Computed properties of SrPbO3 (R-3c)

SrPbO3 was built from SrTiO3 (R-3c) by replacing Ti by Pb.

Structure relaxed by HSE06 in our DFT code. Relaxed separately: r2SCAN (our DFT code) and the machine-learned potential PET-OMat-S.

Computing times, on virtual CPUs of a shared AMD EPYC server
Method | k-points | One run
HSE06 (our DFT code) | 7×7×7 | 43 s on 6 CPUs
HSE06 (VASP) | 3×3×3 | not given
r2SCAN (our DFT code) | 7×7×7 | 53 s on 1 CPU
LAK (VASP) | 7×7×7 | not given
MS-B86bl (VASP) | 7×7×7 | not given
HISS (our DFT code) | 3×3×3 | 27 s on 1 CPU
PET-OMat-S | n/a | under 1 s on 1 CPU
One run is the wall time to compute the 10-atom cell from scratch, at fixed geometry with those k-points, plus any analysis of its bands, orbitals and charges, which differs between methods. Semilocal runs correct the energies, forces and stresses of HSE06 (VASP) and HISS (our DFT code) for a coarse k-mesh, and a single run's time leaves them out.

A machine-learned potential finds that this structure, once disturbed, distorts and gains at least 6 meV per atom. Spin-orbit coupling is left out of the properties listed below, though the crystal holds Pb.

Property | Method and value
Band gap (eV) | HSE06 gives 1.23, r2SCAN gives 0.78
Formation energy (eV/atom) | HSE06 gives −1.685, r2SCAN gives −1.913
Volume per atom (Å³) | HSE06 gives 14.63, r2SCAN gives 14.82, PET-OMat-S gives 15.43
Harmonic-mean electron mass (m_e) | r2SCAN gives 0.469

In HSE06 the gap is nearly direct; the valence edge is mainly O p; the conduction edge is mainly O p and Pb s. The hybrid HISS in our DFT code disagrees on the band gap, giving 1.76 eV. MS-B86bl typically makes a semiconductor's gap 0.8 eV too narrow. MS-B86bl in the program VASP disagrees on the band gap, giving 0.47 eV.

A sample of this composition has been made, with a cell that fits Pnma (Ksepko et al., 2023).

At 0 K, PBEsol in our DFT code finds it unstable, with imaginary vibration at the zone centre (down to 94i cm⁻¹).

The crystal is trigonal (R-3c). Its primitive cell in POSCAR format:
SrPbO3
1.0
2.9795 1.7202 4.7577
-2.9795 1.7202 4.7577
0 -3.4405 4.7577
O Pb Sr
6 2 2
Direct
0.6652 0.8348 0.25
0.3348 0.1652 0.75
0.25 0.6652 0.8348
0.75 0.3348 0.1652
0.8348 0.25 0.6652
0.1652 0.75 0.3348
0 0 0
0.5 0.5 0.5
0.25 0.25 0.25
0.75 0.75 0.75